Relaxed structures: TiCu2

In TiCu2, one Cu atom in 24 (site 1 of 2) was replaced by Fe or Zn. All runs used one cell of 36 atoms, in which the atoms and the lattice relaxed.

Fe substituting for Cu (site 1 of 2) in TiCu2 (P63/mmc), 1 in 24, spin-polarized, relaxed in r2SCAN:
{"group": "P-31m", "cell": {"a": 8.416, "c": 7.902}, "sites": [["Cu", "1b", 0, 0, 0.5], ["Cu", "2c", "1/3", "2/3", 0], ["Cu", "2d", "1/3", "2/3", 0.5], ["Cu", "6k", 0, 0.1699, 0.2483], ["Cu", "12l", 0.1641, 0.4982, 0.2506], ["Fe", "1a", 0, 0, 0], ["Ti", "6k", 0, 0.3325, 0.5607], ["Ti", "6k", 0, 0.335, 0.942]]}

Fe substituting for Cu (site 1 of 2) in TiCu2 (P63/mmc), 1 in 24, spin-polarized, relaxed in PBEsol (doubtful):
{"group": "P-31m", "cell": {"a": 8.3, "c": 7.901}, "sites": [["Cu", "1b", 0, 0, 0.5], ["Cu", "2c", "1/3", "2/3", 0], ["Cu", "2d", "1/3", "2/3", 0.5], ["Cu", "6k", 0, 0.1691, 0.2516], ["Cu", "12l", 0.1641, 0.498, 0.2498], ["Fe", "1a", 0, 0, 0], ["Ti", "6k", 0, 0.3261, 0.9478], ["Ti", "6k", 0, 0.3339, 0.5612]]}

Zn substituting for Cu (site 1 of 2) in TiCu2 (P63/mmc), 1 in 24, spin-polarized, relaxed in r2SCAN:
{"group": "P-31m", "cell": {"a": 8.42, "c": 7.911}, "sites": [["Cu", "1b", 0, 0, 0.5], ["Cu", "2c", "1/3", "2/3", 0], ["Cu", "2d", "1/3", "2/3", 0.5], ["Cu", "6k", 0, 0.1699, 0.2513], ["Cu", "12l", 0.1644, 0.4979, 0.2502], ["Ti", "6k", 0, 0.3329, 0.5601], ["Ti", "6k", 0, 0.3354, 0.9403], ["Zn", "1a", 0, 0, 0]]}

Zn substituting for Cu (site 1 of 2) in TiCu2 (P63/mmc), 1 in 24, spin-polarized, relaxed in PBEsol:
{"group": "P-31m", "cell": {"a": 8.353, "c": 7.856}, "sites": [["Cu", "1b", 0, 0, 0.5], ["Cu", "2c", "1/3", "2/3", 0], ["Cu", "2d", "1/3", "2/3", 0.5], ["Cu", "6k", 0, 0.17, 0.2513], ["Cu", "12l", 0.1642, 0.4978, 0.2502], ["Ti", "6k", 0, 0.3331, 0.5566], ["Ti", "6k", 0, 0.3359, 0.9437], ["Zn", "1a", 0, 0, 0]]}
